Relaxed structures: Cu2ReBr6

Sheets with different numbers of (0001) layers were taken from layered Cu2ReBr6, stacked as in the bulk. Indices refer to the conventional cell of the ordered crystal (R-3). Each sheet stands free in vacuum, and its atoms and in-plane lattice relaxed.

A sheet of Cu2ReBr6 (R-3), 1 layer, spin-polarized, relaxed in rev-vdW-DF2 (VASP):
9
Lattice="6.5881 0 0 -3.294 5.7055 0 0 0 15.9781" pbc="T T F"
Br 0.941 1.987 6.492
Br -2.043 3.897 6.492
Br 1.103 5.526 6.492
Cu 3.294 1.902 6.78
Re 0 3.804 7.989
Cu 0 0 9.198
Br -1.103 2.081 9.486
Br 2.043 3.71 9.486
Br -0.941 5.62 9.486

A sheet of Cu2ReBr6 (R-3), 2 layers, spin-polarized, relaxed in rev-vdW-DF2 (VASP):
18
Lattice="6.5776 0 0 -3.2888 5.6963 0 0 0 22.0866" pbc="T T F"
Br 0.936 1.977 6.478
Br -2.044 3.897 6.478
Br 1.108 5.518 6.478
Cu 3.289 1.899 6.782
Re 0 3.798 7.967
Cu 0 0 9.334
Br -1.125 2.086 9.467
Br 2.045 3.679 9.467
Br -0.92 5.628 9.467
Br 4.533 0.118 12.62
Br 1.125 1.712 12.62
Br 4.209 3.866 12.62
Cu 0 3.798 12.752
Re 0 0 14.12
Cu 3.289 1.899 15.304
Br -0.936 1.82 15.609
Br 2.18 3.976 15.609
Br -1.245 5.597 15.609
